Relaxed structures: WVO4

Biaxial strain was applied to WVO4 in the (010) plane. Positive strain is tensile. Indices refer to the conventional cell of the ordered crystal (P21/c). On the tetragonal axes of the simpler crystal in which V and W aren't told apart, (010) is of the type {100}. The atoms and the rest of the lattice relaxed, so that the only stress is the imposed one.

WVO4 (P21/c), -1.6% biaxial strain in the (010) plane, spin-polarized, relaxed in PBE (VASP):
{"group": "P2_1/c", "cell": {"a": 5.48, "b": 4.818, "c": 5.52, "beta": 116.55}, "sites": [["O", "4e", 0.1519, 0.6978, 0.3612], ["O", "4e", 0.3604, 0.2054, 0.6538], ["V", "2c", 0, 0, 0.5], ["W", "2b", 0.5, 0, 0]]}

WVO4 (P21/c), -0.8% biaxial strain in the (010) plane, spin-polarized, relaxed in PBE (VASP):
{"group": "P2_1/c", "cell": {"a": 5.525, "b": 4.777, "c": 5.565, "beta": 116.55}, "sites": [["O", "4e", 0.1553, 0.6991, 0.3604], ["O", "4e", 0.3591, 0.2081, 0.6571], ["V", "2c", 0, 0, 0.5], ["W", "2b", 0.5, 0, 0]]}

WVO4 (P21/c), +0.8% biaxial strain in the (010) plane, spin-polarized, relaxed in PBE (VASP):
{"group": "P2_1/c", "cell": {"a": 5.614, "b": 4.688, "c": 5.655, "beta": 116.55}, "sites": [["O", "4e", 0.1609, 0.7016, 0.3593], ["O", "4e", 0.3572, 0.212, 0.6619], ["V", "2c", 0, 0, 0.5], ["W", "2b", 0.5, 0, 0]]}

WVO4 (P21/c), +1.6% biaxial strain in the (010) plane, spin-polarized, relaxed in PBE (VASP):
{"group": "P2_1/c", "cell": {"a": 5.659, "b": 4.642, "c": 5.7, "beta": 116.55}, "sites": [["O", "4e", 0.1634, 0.7028, 0.3587], ["O", "4e", 0.3564, 0.2137, 0.6639], ["V", "2c", 0, 0, 0.5], ["W", "2b", 0.5, 0, 0]]}

WVO4 (P21/c), +1.6% biaxial strain in the (010) plane, other dimensions held, spin-polarized, relaxed in PBE (VASP):
{"group": "P2_1/c", "cell": {"a": 5.659, "b": 4.732, "c": 5.7, "beta": 116.55}, "sites": [["O", "4e", 0.1629, 0.6981, 0.3606], ["O", "4e", 0.3589, 0.2109, 0.6633], ["V", "2c", 0, 0, 0.5], ["W", "2b", 0.5, 0, 0]]}
